Orthorhombic BaYNO from first principles

The starting structure is a calculated one from the Open Quantum Materials Database.

Our DFT code relaxed the cell in HSE06, with our DFT code's soft PAW datasets, plane waves to 420 eV, Gaussian smearing of 0.02 eV. A copy was also relaxed with r2SCAN (our DFT code) and the machine-learned potential SevenNet-0+D3(BJ).

Computing times, on virtual CPUs of a shared AMD EPYC server
Method | k-points | One run
HSE06 (our DFT code) | 4×3×5 | 78 s on 4 CPUs
HSE06 (VASP) | 2×2×3 | not given
r2SCAN (our DFT code) | 4×3×5 | 97 s on 1 CPU
r2SCAN (our DFT code, second run) | 4×3×5 | 58 s on 1 CPU
mBEEF (VASP) | 4×3×5 | not given
HISS (our DFT code) | 2×2×3 | 2 min on 1 CPU
SevenNet-0+D3(BJ) | n/a | under 1 s on 1 CPU
One run is the wall time to compute the 16-atom cell from scratch, at fixed geometry with those k-points, plus any analysis of its bands, orbitals and charges, which differs between methods. Semilocal runs correct the energies, forces and stresses of HSE06 (VASP) for a coarse k-mesh, and a single run's time leaves them out.

The crystal is orthorhombic (Pca21). Its primitive cell in extended XYZ format, in Å:
16
Lattice="7.114 0 0 0 8.439 0 0 0 5.5702" pbc="T T T"
N 0.715 5.041 2.305
N 6.399 3.398 5.09
N 2.842 5.041 5.09
N 4.272 3.398 2.305
O 0.359 1.316 2.628
O 6.755 7.123 5.413
O 3.198 1.316 5.413
O 3.916 7.123 2.628
Y 0.637 5.134 0.045
Y 6.477 3.305 2.83
Y 2.92 5.134 2.83
Y 4.194 3.305 0.045
Ba 0.565 1.187 5.527
Ba 6.549 7.252 2.742
Ba 2.992 1.187 2.742
Ba 4.122 7.252 5.527

At 0 K, PBEsol in our DFT code finds no imaginary vibration at the zone centre.

Band gap (eV): HSE06 gives 2.87, r2SCAN gives 2.20
Formation energy (eV/atom): HSE06 gives −2.073, r2SCAN gives −2.233, SevenNet-0+D3(BJ) gives −2.099
Volume per atom (Å³): HSE06 gives 20.90, r2SCAN gives 20.99, SevenNet-0+D3(BJ) gives 21.30
Bulk modulus (GPa): SevenNet-0+D3(BJ) gives 67
Harmonic-mean electron mass (m_e): r2SCAN gives 0.410

In HSE06 the gap is indirect; the conduction edge is mainly Y s, Ba s and N s.